Relaxed structures: SrNiGa3

Films of SrNiGa3 with (100) faces were cut to different thicknesses. Each has the bulk's composition, and bare surfaces. The in-plane lattice was held at the bulk's, and all atoms relaxed.

The (100) surface of SrNiGa3 (I4mm), 4.3 Å film, relaxed in r2SCAN:
10
Lattice="4.2927 0 0 0 10.3684 0 0 0 15.1324" pbc="T T F"
Ga 0 2.378 6.186
Sr 2.146 5.359 6.27
Ga 2.146 0.849 6.408
Ga 0 8.135 6.754
Ni 2.146 8.989 7.141
Ni 0 3.805 7.992
Ga 2.146 2.95 8.378
Ga 0 6.034 8.724
Sr 0 0.175 8.862
Ga 2.146 7.562 8.946

The (100) surface of SrNiGa3 (I4mm), 4.3 Å film, relaxed in PBEsol:
10
Lattice="4.2648 0 0 0 10.2908 0 0 0 15.1324" pbc="T T F"
Ga 0 2.36 6.131
Sr 2.132 5.338 6.289
Ga 2.132 0.826 6.392
Ga 0 8.067 6.793
Ni 2.132 8.928 7.194
Ni 0 3.782 7.938
Ga 2.132 2.922 8.34
Ga 0 5.971 8.741
Sr 0 0.192 8.844
Ga 2.132 7.505 9.001

The (100) surface of SrNiGa3 (I4mm), 4.3 Å film, relaxed in r2SCAN+rVV10:
10
Lattice="4.2696 0 0 0 10.339 0 0 0 15.1324" pbc="T T F"
Ga 0 2.376 6.188
Sr 2.135 5.339 6.264
Ga 2.135 0.85 6.404
Ga 0 8.106 6.747
Ni 2.135 8.968 7.139
Ni 0 3.798 7.993
Ga 2.135 2.936 8.386
Ga 0 6.019 8.728
Sr 0 0.17 8.869
Ga 2.135 7.545 8.945

The (100) surface of SrNiGa3 (I4mm), 6.4 Å film, relaxed in r2SCAN:
15
Lattice="4.2927 0 0 0 10.3684 0 0 0 17.2647" pbc="T T F"
Ga 2.146 1.061 6.407
Sr 2.146 5.181 6.38
Ga 0 7.922 6.517
Ga 0 2.596 6.568
Ni 2.146 9.002 6.613
Ga 2.146 2.675 8.632
Ni 0 3.827 8.632
Ga 0 6.172 8.632
Ga 2.146 7.771 8.632
Sr 0 10.348 8.632
Ga 0 2.596 10.697
Ga 0 7.922 10.748
Ni 2.146 9.002 10.651
Ga 2.146 1.061 10.858
Sr 2.146 5.181 10.885

The (100) surface of SrNiGa3 (I4mm), 6.4 Å film, relaxed in PBEsol:
15
Lattice="4.2648 0 0 0 10.2908 0 0 0 17.2647" pbc="T T F"
Ga 2.132 1.049 6.391
Sr 2.132 5.142 6.411
Ga 0 2.592 6.555
Ga 0 7.872 6.564
Ni 2.132 8.95 6.649
Ga 2.132 2.645 8.632
Ni 0 3.774 8.632
Ga 0 6.092 8.632
Ga 2.132 7.691 8.632
Sr 0 10.288 8.632
Ni 2.132 8.95 10.616
Ga 0 2.592 10.71
Ga 0 7.872 10.701
Ga 2.132 1.049 10.873
Sr 2.132 5.142 10.854

The (100) surface of SrNiGa3 (I4mm), 6.4 Å film, relaxed in r2SCAN+rVV10:
15
Lattice="4.2696 0 0 0 10.339 0 0 0 17.2647" pbc="T T F"
Ga 2.135 1.055 6.411
Sr 2.135 5.17 6.379
Ga 0 7.896 6.513
Ga 0 2.587 6.579
Ni 2.135 8.977 6.614
Ga 2.135 2.67 8.632
Ni 0 3.822 8.632
Ga 0 6.161 8.632
Ga 2.135 7.748 8.632
Sr 0 10.312 8.632
Ga 0 2.587 10.686
Ni 2.135 8.977 10.651
Ga 0 7.896 10.752
Ga 2.135 1.055 10.854
Sr 2.135 5.17 10.886

The (100) surface of SrNiGa3 (I4mm), 8.5 Å film, relaxed in r2SCAN:
20
Lattice="4.2927 0 0 0 10.3684 0 0 0 19.3971" pbc="T T F"
Ga 2.146 1.015 6.405
Sr 2.146 5.203 6.408
Ga 0 7.98 6.431
Ga 0 2.521 6.507
Ni 2.146 8.972 6.654
Ni 0 3.822 8.493
Ga 0 6.234 8.544
Ga 2.146 2.658 8.621
Sr 0 10.342 8.657
Ga 2.146 7.859 8.75
Ga 0 2.674 10.647
Sr 2.146 5.158 10.74
Ga 0 7.842 10.776
Ga 2.146 1.05 10.853
Ni 2.146 9.006 10.904
Ni 0 3.788 12.743
Ga 2.146 7.705 12.89
Sr 0 0.019 12.989
Ga 2.146 2.795 12.966
Ga 0 6.199 12.992

The (100) surface of SrNiGa3 (I4mm), 8.5 Å film, relaxed in PBEsol:
20
Lattice="4.2648 0 0 0 10.2908 0 0 0 19.3971" pbc="T T F"
Ga 2.132 0.974 6.401
Ga 0 7.919 6.449
Ga 0 2.504 6.514
Sr 2.132 5.184 6.462
Ni 2.132 8.89 6.685
Ni 0 3.809 8.483
Ga 2.132 2.65 8.603
Ga 0 6.191 8.58
Sr 0 10.26 8.651
Ga 2.132 7.801 8.785
Ga 0 2.656 10.612
Sr 2.132 5.115 10.746
Ga 2.132 1.046 10.817
Ga 0 7.795 10.794
Ni 2.132 8.955 10.914
Ni 0 3.745 12.713
Sr 0 0.038 12.935
Ga 2.132 2.773 12.948
Ga 2.132 7.65 12.883
Ga 0 6.12 12.996

The (100) surface of SrNiGa3 (I4mm), 8.5 Å film, relaxed in r2SCAN+rVV10:
20
Lattice="4.2696 0 0 0 10.339 0 0 0 19.3971" pbc="T T F"
Ga 2.135 1.018 6.411
Sr 2.135 5.187 6.409
Ga 0 7.945 6.448
Ga 0 2.52 6.518
Ni 2.135 8.952 6.658
Ni 0 3.814 8.504
Ga 2.135 2.65 8.628
Ga 0 6.212 8.555
Ga 2.135 7.835 8.75
Sr 0 10.314 8.655
Ga 0 2.665 10.647
Sr 2.135 5.144 10.742
Ga 2.135 1.042 10.842
Ga 0 7.819 10.769
Ni 2.135 8.984 10.893
Ni 0 3.782 12.739
Ga 2.135 2.776 12.949
Ga 2.135 7.69 12.879
Sr 0 0.017 12.988
Ga 0 6.187 12.986

The (100) surface of SrNiGa3 (I4mm), 10.7 Å film, relaxed in r2SCAN:
25
Lattice="4.2927 0 0 0 10.3684 0 0 0 21.5295" pbc="T T F"
Sr 2.146 5.177 6.348
Ga 2.146 1.021 6.371
Ga 0 7.959 6.382
Ga 0 2.573 6.525
Ni 2.146 8.971 6.549
Ga 0 6.197 8.545
Ga 2.146 2.662 8.611
Ni 0 3.815 8.561
Ga 2.146 7.843 8.629
Sr 0 10.353 8.629
Ga 2.146 1.04 10.765
Ga 0 2.732 10.765
Sr 2.146 5.191 10.765
Ga 0 7.852 10.765
Ni 2.146 8.964 10.765
Ga 2.146 2.662 12.919
Ga 2.146 7.843 12.901
Sr 0 10.353 12.9
Ni 0 3.815 12.969
Ga 0 6.197 12.985
Ga 0 2.573 15.005
Ni 2.146 8.971 14.98
Ga 0 7.959 15.147
Ga 2.146 1.021 15.159
Sr 2.146 5.177 15.182

The (100) surface of SrNiGa3 (I4mm), 10.7 Å film, relaxed in PBEsol:
25
Lattice="4.2648 0 0 0 10.2908 0 0 0 21.5295" pbc="T T F"
Ga 2.132 0.999 6.38
Sr 2.132 5.149 6.403
Ga 0 7.901 6.416
Ga 0 2.563 6.538
Ni 2.132 8.903 6.582
Ga 2.132 2.642 8.622
Ni 0 3.785 8.574
Ga 0 6.143 8.571
Sr 0 10.278 8.64
Ga 2.132 7.783 8.656
Ga 2.132 1.026 10.765
Ga 0 2.713 10.765
Sr 2.132 5.15 10.765
Ga 0 7.791 10.765
Ni 2.132 8.912 10.765
Ga 2.132 2.642 12.907
Ga 2.132 7.783 12.873
Sr 0 10.278 12.889
Ni 0 3.785 12.955
Ga 0 6.143 12.958
Ni 2.132 8.903 14.947
Ga 0 2.563 14.991
Ga 2.132 0.999 15.149
Sr 2.132 5.149 15.126
Ga 0 7.901 15.113

The (100) surface of SrNiGa3 (I4mm), 10.7 Å film, relaxed in r2SCAN+rVV10:
25
Lattice="4.2696 0 0 0 10.339 0 0 0 21.5295" pbc="T T F"
Ga 2.135 1.022 6.385
Sr 2.135 5.164 6.36
Ga 0 7.929 6.407
Ga 0 2.566 6.543
Ni 2.135 8.95 6.566
Ga 2.135 2.655 8.623
Ni 0 3.808 8.572
Ga 0 6.179 8.559
Ga 2.135 7.818 8.64
Sr 0 10.322 8.638
Ga 2.135 1.035 10.765
Ga 0 2.721 10.765
Sr 2.135 5.175 10.765
Ga 0 7.826 10.765
Ni 2.135 8.945 10.765
Ga 2.135 2.655 12.907
Ga 2.135 7.818 12.889
Sr 0 10.322 12.891
Ni 0 3.808 12.957
Ga 0 6.179 12.971
Ga 0 2.566 14.987
Ni 2.135 8.95 14.964
Ga 2.135 1.022 15.144
Ga 0 7.929 15.122
Sr 2.135 5.164 15.17
